Relaxed structures: CaMg11Pd

One point defect at a time was put into CaMg11Pd: Mg vacancy (next to 2 Ca, 9 Mg and 1 Pd); Pd-on-Mg antisite (next to 2 Ca, 9 Mg and 1 Pd); He interstitial. The perfect cell has 26 atoms. Its lattice was held, and the atoms relaxed.

CaMg11Pd (P-1), relaxed in r2SCAN:
{"group": "P-1", "cell": {"a": 5.747, "b": 7.648, "c": 7.754, "alpha": 82.43, "beta": 68.25, "gamma": 69.19}, "sites": [["Ca", "1a", 0, 0, 0], ["Mg", "1b", 0, 0, 0.5], ["Mg", "1c", 0, 0.5, 0], ["Mg", "1f", 0.5, 0, 0.5], ["Mg", "2i", 0.0199, 0.6397, 0.3382], ["Mg", "2i", 0.3003, 0.2227, 0.2077], ["Mg", "2i", 0.3585, 0.6394, 0.6621], ["Mg", "2i", 0.4919, 0.7775, 0.2075], ["Pd", "1e", 0.5, 0.5, 0]]}

CaMg11Pd (P-1), relaxed in PBEsol:
{"group": "P-1", "cell": {"a": 5.741, "b": 7.604, "c": 7.73, "alpha": 82.39, "beta": 68.2, "gamma": 69.1}, "sites": [["Ca", "1a", 0, 0, 0], ["Mg", "1b", 0, 0, 0.5], ["Mg", "1c", 0, 0.5, 0], ["Mg", "1f", 0.5, 0, 0.5], ["Mg", "2i", 0.0223, 0.6395, 0.3361], ["Mg", "2i", 0.3016, 0.2215, 0.2067], ["Mg", "2i", 0.3582, 0.6398, 0.6637], ["Mg", "2i", 0.4917, 0.7784, 0.2067], ["Pd", "1e", 0.5, 0.5, 0]]}

A neutral Mg vacancy (next to 2 Ca, 9 Mg and 1 Pd) in CaMg11Pd (P-1), 26-atom cell, relaxed in r2SCAN:
25
Lattice="2.8735 -7.2016 -0.0097 3.0533 0 7.1389 -8.4405 0 7.1779" pbc="T T T"
Mg 0.441 -2.198 2.543
Mg 3.009 -4.866 2.575
Mg -1.399 -0.01 3.641
Pd 4.411 -7.127 3.744
Mg 0.056 -4.665 4.521
Mg -2.834 -2.487 4.603
Mg 2.935 -2.476 4.551
Mg -2.68 -5.688 5.502
Mg 3.051 -5.664 5.595
Mg -5.539 -1.471 5.576
Mg 0.193 -1.512 5.572
Ca 5.843 -7.191 6.995
Ca 0.191 -7.192 7.121
Mg -1.25 -3.672 7.186
Mg -6.959 -3.551 7.206
Mg 1.656 -3.535 7.217
Mg -4.122 -3.529 7.276
Mg -2.841 -5.956 8.653
Mg 3.011 -5.681 8.742
Mg 0.164 -1.478 8.735
Mg 0.219 -4.836 9.702
Mg -2.454 -2.461 9.765
Mg -4.121 -0.101 10.658
Pd -1.207 -0.011 10.669
Mg -2.653 -4.768 11.692

A neutral Mg vacancy (next to 2 Ca, 9 Mg and 1 Pd) in CaMg11Pd (P-1), 26-atom cell, relaxed in PBEsol:
25
Lattice="2.8704 -7.1777 -0.0092 3.0512 0 7.0943 -8.4302 0 7.1311" pbc="T T T"
Mg 3.022 -4.899 2.543
Mg 0.535 -2.113 2.464
Mg -1.402 -0.022 3.621
Pd 4.426 -7.107 3.761
Mg 0.049 -4.645 4.48
Mg -2.869 -2.46 4.603
Mg -2.693 -5.634 5.471
Mg 0.174 -1.531 5.532
Mg 3.028 -5.643 5.559
Mg -5.537 -1.407 5.623
Ca 5.771 -7.168 6.873
Ca 0.199 -7.155 7.073
Mg -6.934 -3.567 7.141
Mg -1.242 -3.7 7.181
Mg 1.668 -3.511 7.177
Mg -4.101 -3.474 7.305
Mg -2.89 -6.138 8.521
Mg 3.011 -5.676 8.678
Mg 0.161 -1.467 8.672
Mg 0.238 -4.823 9.646
Mg -2.436 -2.387 9.734
Pd 1.679 -7.168 10.623
Mg -4.104 -0.085 10.601
Mg -2.662 -4.743 11.578
Mg -5.488 -2.473 11.625

A neutral Pd-on-Mg antisite (next to 2 Ca, 9 Mg and 1 Pd) in CaMg11Pd (P-1), 26-atom cell, relaxed in r2SCAN:
26
Lattice="2.8735 -7.2016 -0.0097 3.0533 0 7.1389 -8.4405 0 7.1779" pbc="T T T"
Mg 0.477 -2.205 2.523
Pd -1.358 -7.188 3.599
Mg 1.525 -7.174 3.569
Pd 4.4 -7.122 3.726
Mg 0.044 -4.681 4.522
Mg -2.891 -2.429 4.59
Mg -2.7 -5.626 5.476
Mg 3.076 -5.632 5.563
Mg 0.152 -1.501 5.588
Mg -5.531 -1.364 5.783
Ca 2.931 -0.006 7.009
Mg -1.238 -3.729 7.231
Mg -4.1 -3.576 7.242
Mg -6.949 -3.498 7.222
Mg 1.65 -3.533 7.168
Ca -2.73 -0.025 7.186
Mg -2.89 -6.208 8.568
Mg 2.996 -5.709 8.711
Pd -5.358 -1.785 8.81
Mg 0.105 -1.513 8.772
Mg 0.274 -4.781 9.713
Mg -5.411 -4.714 9.715
Mg -2.662 -2.395 9.747
Mg -4.084 -0.058 10.659
Mg -5.522 -2.401 11.64
Mg -2.632 -4.768 11.679

A neutral Pd-on-Mg antisite (next to 2 Ca, 9 Mg and 1 Pd) in CaMg11Pd (P-1), 26-atom cell, relaxed in PBEsol:
26
Lattice="2.8704 -7.1777 -0.0092 3.0512 0 7.0943 -8.4302 0 7.1311" pbc="T T T"
Mg 0.49 -2.167 2.487
Mg 1.526 -7.15 3.539
Pd -1.358 -7.159 3.582
Pd 4.404 -7.1 3.718
Mg 0.048 -4.677 4.499
Mg -2.904 -2.401 4.564
Mg -2.697 -5.598 5.44
Mg 3.063 -5.613 5.533
Mg 0.139 -1.499 5.554
Mg -5.523 -1.333 5.783
Ca 2.892 0 6.929
Mg 1.66 -3.504 7.129
Ca -2.725 -0.024 7.148
Mg -1.225 -3.74 7.203
Mg -4.081 -3.568 7.194
Mg -6.931 -3.49 7.173
Mg -2.917 -6.256 8.482
Mg 2.993 -5.694 8.648
Mg 0.095 -1.498 8.708
Pd -5.328 -1.805 8.774
Mg -5.388 -4.711 9.648
Mg 0.297 -4.768 9.655
Mg -2.653 -2.364 9.687
Mg -4.078 -0.048 10.589
Mg -2.633 -4.755 11.598
Mg -5.518 -2.388 11.564

A neutral He interstitial in CaMg11Pd (P-1), 26-atom cell, relaxed in r2SCAN:
27
Lattice="2.8735 -7.2016 -0.0097 3.0533 0 7.1389 -8.4405 0 7.1779" pbc="T T T"
Mg 0.143 -2.48 2.563
Pd -1.303 -7.201 3.602
Mg -1.307 -0.014 3.608
Mg 0.093 -4.785 4.621
Mg -2.781 -2.45 4.631
Mg 3.212 -5.622 5.425
Mg -2.68 -5.672 5.549
Mg 0.337 -1.604 5.454
Mg -5.544 -1.506 5.536
Ca -0.134 -7.192 7.126
Mg 1.645 -3.642 7.135
Ca -5.539 -7.198 7.151
Mg -6.979 -3.617 7.164
Mg -1.232 -3.595 7.168
Mg -4.111 -3.549 7.179
He -0.939 -0.027 7.192
Mg -2.766 -5.672 8.766
Mg 3.088 -5.638 8.845
Mg -5.643 -1.485 8.764
Mg 0.227 -1.611 8.864
Mg 0.327 -4.786 9.724
Mg -5.446 -4.744 9.705
Mg -2.567 -2.389 9.7
Mg -1.165 -7.184 10.704
Pd -6.91 -0.005 10.742
Mg -2.531 -4.7 11.708
Mg -5.403 -2.453 11.719

A neutral He interstitial in CaMg11Pd (P-1), 26-atom cell, relaxed in PBEsol:
27
Lattice="2.8704 -7.1777 -0.0092 3.0512 0 7.0943 -8.4302 0 7.1311" pbc="T T T"
Mg 0.153 -2.455 2.548
Pd -1.296 -7.176 3.591
Mg -1.306 -0.017 3.603
Mg 0.083 -4.778 4.589
Mg -2.789 -2.429 4.599
Mg 3.221 -5.627 5.418
Mg 0.352 -1.587 5.44
Mg -2.684 -5.652 5.515
Mg -5.543 -1.49 5.505
Ca -5.53 -7.176 7.107
Ca -0.153 -7.159 7.062
Mg -6.968 -3.6 7.119
Mg -1.229 -3.581 7.119
Mg 1.646 -3.647 7.086
Mg -4.104 -3.53 7.136
He -0.972 -0.042 7.166
Mg -2.762 -5.658 8.695
Mg -5.634 -1.469 8.695
Mg 3.095 -5.638 8.775
Mg 0.245 -1.595 8.793
Mg -5.431 -4.753 9.648
Mg -2.547 -2.353 9.632
Mg 0.34 -4.786 9.655
Mg -1.167 -7.157 10.634
Pd -6.9 -0.004 10.664
Mg -2.537 -4.692 11.629
Mg -5.396 -2.438 11.642
